Cubic NbIrNiAl from first principles

This crystal was built from NbIrCuAl (F-43m) by replacing Cu by Ni.

We optimised the atoms and lattice with plane-wave r2SCAN in our DFT code, keeping the symmetry. For comparison we relaxed it with the hybrid HSE06 (our DFT code), the machine-learned potential PET-OMat-S and LDA (our DFT code).

Computing times, on virtual CPUs of a shared AMD EPYC server
Method | k-points | One run
r2SCAN (our DFT code) | 11×11×11 | 31 s on 1 CPU
LDA (our DFT code) | 11×11×11 | 47 s on 1 CPU
MN15-L (VASP) | 11×11×11 | not given
r2SCAN (our DFT code, second run) | 11×11×11 | 21 s on 1 CPU
HSE06 (our DFT code) | 9×9×9 | 42 s on 4 CPUs
RPA@PBEsol (VASP) | n/a | not given
PET-OMat-S | n/a | under 1 s on 1 CPU
One run is the wall time to compute the 4-atom cell from scratch, at fixed geometry with those k-points, plus any analysis of its bands, orbitals and charges, which differs between methods. The RPA's time for a cell covers about twenty starts of its program, on the primitive cell and several k-meshes, which count as one run.

A machine-learned potential finds that this structure, once disturbed, distorts and gains at least 32 meV per atom. r2SCAN: This metal's phonons change too much with the k-mesh or smearing to give. The properties listed below are for a state with no moment on Ni. The Fermi velocity is from interpolated bands, which at times puts it 10 to 20% too low. HSE06 tends to make a metal's bands too wide and its moments too large, so a GGA is often nearer to measurement. The density of states is a broadened average over interpolated bands, and can be 20% or more from the value at the Fermi level itself.

{"space_group": "F-43m (No. 216)", "abc_angstrom": [6.119, 6.119, 6.119], "angles": [90, 90, 90], "sites": [["Al", "4b", 0, 0, 0.5], ["Ni", "4d", 0.25, 0.25, 0.75], ["Nb", "4a", 0, 0, 0], ["Ir", "4c", 0.25, 0.25, 0.25]]}

Property | Method and value
Formation energy (eV/atom) | r2SCAN gives −0.581, HSE06 gives −0.640, PET-OMat-S gives −0.534, LDA gives −0.530
Volume per atom (Å³) | r2SCAN gives 14.32, HSE06 gives 14.20, PET-OMat-S gives 14.62, LDA gives 13.84
Density of states at E_F (states/eV per atom) | r2SCAN gives 1.05, HSE06 gives 0.84, LDA gives 1.09
Mean Fermi velocity (10⁵ m/s) | r2SCAN gives 2.1, HSE06 gives 2.6, LDA gives 2.2

It has no band gap in r2SCAN, and the states at the Fermi level are mainly Ni d and Nb d. It has none in HSE06 either.

At 0 K, PBEsol in the program VASP finds no imaginary vibration at the zone centre, though HSE06 finds it unstable, with imaginary vibration at the zone centre (down to 69i cm⁻¹). The RPA's numerical error is about 5 meV per atom in a crystal with a clear gap and 15 in one without (40 in a magnetic metal), or at times three times that, so it doesn't resolve smaller differences. Its formation energies count from magnetic elements whose own energies can be 0.1 to 0.2 eV per atom off. In RPA@PBEsol (VASP), at the r2SCAN geometry and so with some strain energy, this crystal's formation energy from the elements is −0.546 eV/atom.